Relaxed structures: Ga2TeSe

One point defect at a time was put into Ga2TeSe: Te vacancy; Cu interstitial. The perfect cell has 32 atoms. Its lattice was held, and the atoms relaxed.

A neutral Te vacancy in Ga2TeSe (P-3m1), 32-atom cell, relaxed in PBE+D3(BJ) (GPAW):
{"group": "P3m1", "cell": {"a": 7.87, "c": 16.279}, "sites": [["Ga", "1a", 0, 0, 0.165], ["Ga", "1a", 0, 0, 0.3152], ["Ga", "1c", "2/3", "1/3", 0.6799], ["Ga", "1c", "2/3", "1/3", 0.8298], ["Ga", "3d", 0, 0.5, 0.1672], ["Ga", "3d", 0.0002, 0.5001, 0.3179], ["Ga", "3d", 0.1444, 0.2887, 0.681], ["Ga", "3d", 0.1615, 0.323, 0.8338], ["Se", "1a", 0, 0, 0.9102], ["Se", "1c", "2/3", "1/3", 0.0985], ["Se", "3d", 0.1675, 0.3351, 0.0983], ["Se", "3d", 0.5002, 0.0004, 0.8979], ["Te", "1c", "2/3", "1/3", 0.4002], ["Te", "3d", 0.0057, 0.5028, 0.6034], ["Te", "3d", 0.1652, 0.3305, 0.4]]}

A neutral Cu interstitial in Ga2TeSe (P-3m1), 32-atom cell, relaxed in PBE+D3(BJ) (GPAW):
{"group": "P3m1", "cell": {"a": 7.87, "c": 16.279}, "sites": [["Cu", "1b", "1/3", "2/3", 0.4673], ["Ga", "1a", 0, 0, 0.6841], ["Ga", "1a", 0, 0, 0.8357], ["Ga", "1b", "1/3", "2/3", 0.1553], ["Ga", "1b", "1/3", "2/3", 0.3063], ["Ga", "3d", 0.3194, 0.1597, 0.3096], ["Ga", "3d", 0.33, 0.165, 0.1584], ["Ga", "3d", 0.5034, 0.0067, 0.8371], ["Ga", "3d", 0.5111, 0.0221, 0.6866], ["Se", "1a", 0, 0, 0.0886], ["Se", "1b", "1/3", "2/3", 0.8993], ["Se", "3d", 0.3315, 0.1658, 0.9056], ["Se", "3d", 0.5011, 0.0023, 0.0918], ["Te", "1a", 0, 0, 0.4014], ["Te", "1b", "1/3", "2/3", 0.6199], ["Te", "3d", 0.3311, 0.1655, 0.5976], ["Te", "3d", 0.5043, 0.0086, 0.3934]]}
